Monoclinic LiGeSiN3 from first principles

This crystal was built from NaGeSiN3 (Cm; itself made from NaSi2N3 by substitution) by replacing Na by Li.

We optimised the atoms and lattice with plane-wave PBE in Quantum ESPRESSO, keeping the symmetry. We then ran the hybrid PBE0@PBE (GPAW) on the result. For comparison we relaxed it with the machine-learned potential PET-OMAD-S.

Computing times, on virtual CPUs of a shared server
Method | k-points | One run
PBE (Quantum ESPRESSO) | 6×6×6 | 4.9 min on 2 CPUs
r2SCAN (VASP) | 6×6×6 | not given
PBE0@PBE (GPAW) | 3×3×3 | not given
PET-OMAD-S | n/a | under 1 s on 1 CPU
One run is the wall time to compute the 12-atom cell from scratch, at fixed geometry with those k-points, plus any analysis of its bands, orbitals and charges, which differs between methods.

The PBE0@PBE k-mesh misses a band edge, which was reached by a step of 0.14 eV along the PBE bands.

Monoclinic, Cm (No. 8), with a = 5.456 Å, b = 9.449 Å, c = 4.958 Å, β = 90.0°
N 2a (0.306, 0, 0.078), 2a (0.735, 0, 0.583), 4b (0.132, 0.202, 0.614), 4b (0.345, 0.315, 0.136)
Li 2a (0.352, 0, 0.495), 2a (0.666, 0, 0.993)
Si 4b (0.332, 0.336, 0.490)
Ge 4b (0.161, 0.165, 0.989)

At 0 K, PBE finds no imaginary vibration at the zone centre.

Band gap (eV): PBE gives 3.50, PBE0@PBE gives 5.66
Formation energy (eV/atom): PBE gives −0.730, PET-OMAD-S gives −0.870
Volume per atom (Å³): PBE gives 10.65, PET-OMAD-S gives 10.40
Mean static permittivity: PBE gives 9.5
Bulk modulus (GPa): PBE gives 139, PET-OMAD-S gives 138
Harmonic-mean electron mass (m_e): PBE gives 0.405

In PBE the gap is indirect; the valence edge is mainly N p; the conduction edge is mainly N s, Ge s and Li s. Local-orbital LDA in the program SIESTA disagrees on the formation energy, giving −1.200 eV/atom.